Relaxed structures: Ag2In2GeO6

One point defect at a time was put into Ag2In2GeO6: O vacancy (4-fold site); In vacancy. The perfect cell has 33 atoms. Its lattice was held, and the atoms relaxed.

Ag2In2GeO6 (C2/m), relaxed in r2SCAN+D3(BJ):
{"group": "C2/m", "cell": {"a": 5.412, "b": 9.431, "c": 6.184, "beta": 94.51}, "sites": [["Ag", "4g", 0, 0.1567, 0], ["Ge", "2c", 0, 0, 0.5], ["In", "4h", 0, 0.3369, 0.5], ["O", "4i", 0.1933, 0.5, 0.3377], ["O", "8j", 0.1306, 0.1521, 0.3294]]}

A neutral O vacancy (4-fold site) in Ag2In2GeO6 (C2/m), 33-atom cell, relaxed in r2SCAN:
32
Lattice="1.8647 -4.7338 6.2664 1.8647 4.7338 6.2664 -6.2802 0 6.1" pbc="T T T"
O -2.008 -0.028 2.058
O 0.395 1.434 2.065
Ge -0.433 -0.007 3.099
O -1.243 -1.439 4.143
O 1.171 -0.108 4.057
O -1.289 1.417 4.111
Ag -0.809 -1.433 6.19
Ag -0.951 1.486 6.219
Ag 1.673 3.254 6.31
O -0.429 -1.371 8.254
O -2.789 0.086 8.282
O -0.457 1.468 8.3
O 2.197 3.273 8.307
In -3.923 -1.606 8.972
In -1.333 -3.152 9.097
In 1.395 -1.583 9.356
Ge -1.27 0.049 9.388
In -3.976 1.483 9.35
In 1.446 1.548 9.384
In -1.289 3.18 9.352
O -2.074 -1.433 10.317
O -4.863 3.239 10.344
O 0.33 0.005 10.365
O -2.055 1.46 10.469
Ag -4.325 -3.229 12.32
Ag -1.744 -1.428 12.414
Ag -1.365 1.567 12.891
O -1.366 -1.471 14.522
O -3.676 -0.021 14.506
Ge -2.22 -0.143 15.62
O -0.596 0.083 16.424
O -2.863 1.438 16.476

A neutral O vacancy (4-fold site) in Ag2In2GeO6 (C2/m), 33-atom cell, relaxed in PBEsol:
32
Lattice="1.7747 -4.7426 6.2197 1.7747 4.7426 6.2197 -6.3864 0 6.1764" pbc="T T T"
O -2.077 -0.028 2.084
Ge -0.481 -0.004 3.096
O 1.144 -0.107 4.025
O -1.317 1.431 4.127
O -1.279 -1.449 4.159
Ag -0.955 -1.441 6.193
Ag -1.012 1.49 6.206
Ag 1.602 3.267 6.249
O -0.598 -1.382 8.227
O 2.042 3.272 8.24
O 2.109 -3.299 8.257
O -2.954 0.08 8.299
O -0.617 1.475 8.27
In -4.078 -1.608 9.013
In -1.478 -3.162 9.097
In 1.259 -1.58 9.293
In 1.307 1.549 9.334
In -1.433 3.185 9.342
Ge -1.416 0.05 9.385
In -4.122 1.487 9.379
O -4.866 -3.293 10.265
O -2.203 -1.442 10.336
O 0.21 0.002 10.326
O -4.993 3.245 10.381
O -2.183 1.468 10.487
Ag -4.527 -3.249 12.349
Ag -1.926 -1.433 12.405
Ag -1.59 1.563 12.908
O -1.614 -1.478 14.481
O -3.934 -0.01 14.504
Ge -2.451 -0.131 15.591
O -0.814 0.08 16.391

A neutral O vacancy (4-fold site) in Ag2In2GeO6 (C2/m), 33-atom cell, relaxed in r2SCAN+D3(BJ):
32
Lattice="1.9753 -4.7153 6.247 1.9753 4.7153 6.247 -6.1364 0 5.9277" pbc="T T T"
O -1.922 -0.034 1.98
O 0.477 1.427 2.052
Ge -0.373 -0.006 3.063
O -1.197 -1.432 4.091
O 1.206 -0.113 4.064
O -1.255 1.407 4.054
Ag -0.642 -1.424 6.112
Ag -0.863 1.481 6.156
Ag 1.738 3.253 6.299
O -2.583 0.096 8.142
O -0.224 -1.356 8.168
O -0.262 1.463 8.216
O 2.387 3.266 8.264
In -3.725 -1.599 8.799
In -1.155 -3.142 8.967
In -3.786 1.478 9.212
In 1.564 -1.577 9.308
Ge -1.09 0.05 9.285
In 1.618 1.542 9.325
In -1.108 3.168 9.261
O -1.911 -1.431 10.187
O -4.695 3.235 10.169
O 0.485 0.009 10.308
O -1.888 1.45 10.359
Ag -4.053 -3.207 12.123
Ag -1.503 -1.44 12.272
Ag -1.048 1.523 12.737
O -3.349 -0.02 14.291
O -1.044 -1.465 14.365
Ge -1.916 -0.137 15.436
O -0.314 0.085 16.289
O -2.571 1.438 16.277

A neutral In vacancy in Ag2In2GeO6 (C2/m), 33-atom cell, spin-polarized, relaxed in r2SCAN:
32
Lattice="1.8647 -4.7338 6.2664 1.8647 4.7338 6.2664 -6.2802 0 6.1" pbc="T T T"
Ge -0.493 0.026 3.096
O -1.26 -1.445 4.171
O 0.93 0.128 4.235
O -1.34 1.509 4.184
Ag -0.85 -1.435 6.211
Ag -0.85 1.466 6.211
Ag 1.723 3.324 6.245
Ag 1.825 -3.361 6.251
O -2.63 0.128 8.187
O -0.36 1.509 8.238
O 2.212 -3.282 8.295
O -0.441 -1.445 8.251
O 2.092 3.411 8.256
O -0.222 -4.643 8.411
In -1.453 -3.091 9.347
Ge -1.207 0.026 9.326
In -3.99 1.311 9.261
In 1.617 1.642 9.341
In -1.286 3.191 9.317
In 1.45 -1.543 9.372
O 0.386 0.09 10.278
O -4.78 3.165 10.292
O -1.927 -1.322 10.432
O -2.048 1.452 10.394
Ag -1.559 -1.41 12.443
Ag -1.661 1.373 12.437
O -1.295 1.234 14.422
O -1.336 -1.569 14.497
O -3.672 -0.04 14.475
Ge -2.126 -0.049 15.527
O -0.579 -0.04 16.579
O -2.956 1.234 16.633

A neutral In vacancy in Ag2In2GeO6 (C2/m), 33-atom cell, spin-polarized, relaxed in PBEsol:
32
Lattice="1.7747 -4.7426 6.2197 1.7747 4.7426 6.2197 -6.3864 0 6.1764" pbc="T T T"
Ge -0.535 0.025 3.099
O -1.288 -1.454 4.189
O 0.905 0.13 4.205
O -1.379 1.529 4.201
Ag 1.707 -3.394 6.205
Ag -0.946 -1.419 6.205
Ag -0.946 1.503 6.205
Ag 1.585 3.331 6.193
O 2.058 -3.287 8.221
O -0.603 -1.454 8.222
O -2.796 0.13 8.205
O -0.512 1.529 8.21
O 1.927 3.408 8.181
O -0.38 -4.65 8.396
In 1.311 -1.544 9.31
Ge -1.357 0.025 9.312
In -4.139 1.297 9.293
In 1.475 1.64 9.276
In -1.428 3.199 9.32
In -1.592 -3.103 9.354
O 0.263 0.093 10.234
O -4.922 3.167 10.336
O -2.044 -1.335 10.45
O -2.174 1.456 10.409
Ag -1.701 -1.412 12.437
Ag -1.824 1.349 12.425
O -1.547 1.249 14.399
O -1.581 -1.576 14.471
O -3.927 -0.041 14.475
Ge -2.364 -0.053 15.513
O -0.801 -0.041 16.551
O -3.182 1.249 16.627

A neutral In vacancy in Ag2In2GeO6 (C2/m), 33-atom cell, spin-polarized, relaxed in r2SCAN+D3(BJ):
32
Lattice="1.9753 -4.7153 6.247 1.9753 4.7153 6.247 -6.1364 0 5.9277" pbc="T T T"
O 0.327 -1.31 1.98
Ge -0.43 0.025 3.071
O -1.217 -1.444 4.119
O -1.311 1.501 4.136
O 0.954 0.145 4.26
Ag -0.729 -1.445 6.141
Ag -0.729 1.436 6.141
Ag 1.938 -3.335 6.233
Ag 1.848 3.314 6.233
O -2.411 0.145 8.021
O -0.146 1.501 8.145
O -0.24 -1.444 8.162
O -0.021 -4.625 8.317
O 2.401 -3.269 8.265
In -3.797 1.292 9.104
In -1.276 -3.079 9.241
Ge -1.027 0.025 9.21
In -1.102 3.177 9.198
In 1.62 -1.539 9.33
In 1.794 1.636 9.288
O -4.599 3.152 10.12
O 0.539 0.09 10.212
O -1.784 -1.31 10.302
O -1.883 1.446 10.263
Ag -1.33 -1.401 12.295
Ag -1.42 1.38 12.295
O -1.02 -1.563 14.336
O -3.345 -0.044 14.264
O -0.978 1.23 14.264
Ge -1.822 -0.054 15.351
O -0.298 -0.044 16.439
O -2.665 1.23 16.439
